Hexagonal HfNbCSe from first principles

HfNbCSe was modelled from HfNbCS (P-6m2) by replacing S by Se.

We optimised the atoms and lattice with plane-wave r2SCAN in VASP, keeping the symmetry. For comparison we relaxed it with PBEsol (Quantum ESPRESSO), the machine-learned potential PET-OMAD-S and mBEEF (VASP).

Computing times, on virtual CPUs of a shared Intel Xeon server
Method | k-points | One run
r2SCAN (VASP) | 13×13×3 | not given
r2SCAN (GPAW) | 13×13×3 | 2.4 min on 6 CPUs
PBEsol (Quantum ESPRESSO) | 13×13×3 | not given
r2SCAN+rVV10 (VASP) | 13×13×3 | not given
mBEEF (VASP) | 13×13×3 | not given
PET-OMAD-S | n/a | under 1 s on 1 CPU
PBEsol+DMFT (w2dynamics) | 16×16×4 | not given
One run is the wall time to compute the 8-atom cell from scratch, at fixed geometry with those k-points, plus any analysis of its bands, orbitals and charges, which differs between methods. DMFT's k-points and times are for primitive cells, which can have fewer atoms, and one run covers its bands and all the iterations of its loop.

The formation energy's elemental references include diamond-cubic C. mBEEF is a meta-GGA that was fitted to molecules, solids and adsorption together. The density of states is a broadened average over interpolated bands, and can be 20% or more from the value at the Fermi level itself.

The crystal is hexagonal (P-6m2). Its primitive cell in fractional coordinates:
a, b, c = 3.415, 3.415, 12.08 Å; α, β, γ = 90°, 90°, 120°
C 0.6667 0.3333 0.2465
C 0.6667 0.3333 0.7535
Se 0 0 0
Se 0.3333 0.6667 0.5
Nb 0.3333 0.6667 0.156
Nb 0.3333 0.6667 0.844
Hf 0 0 0.339
Hf 0 0 0.661

At 0 K, PET-OMAD-S finds no imaginary vibration in a supercell of 32 atoms.

Formation energy (eV/atom): r2SCAN gives −1.086, PBEsol gives −1.014, PET-OMAD-S gives −1.016, mBEEF gives −0.944
Volume per atom (Å³): r2SCAN gives 15.25, PBEsol gives 14.83, PET-OMAD-S gives 14.84, mBEEF gives 14.97
Bulk modulus (GPa): PET-OMAD-S gives 172
Density of states within 0.4 eV of E_F (states/eV per atom): r2SCAN gives 0.34, PBEsol gives 0.36, mBEEF gives 0.32

It has no band gap in r2SCAN, and the states at the Fermi level are mainly Nb d and Hf d. Dynamical mean-field theory (PBEsol+DMFT in w2dynamics; U = 3 eV and J = 0.48 eV on Nb d; a static U of 3 eV on Se p) describes the paramagnet at 600 K. Such results depend on U and J, and some true Mott insulators stay metals. The paramagnet is a Fermi liquid. It has a mass enhancement of 1.1 and no large unscreened d moment.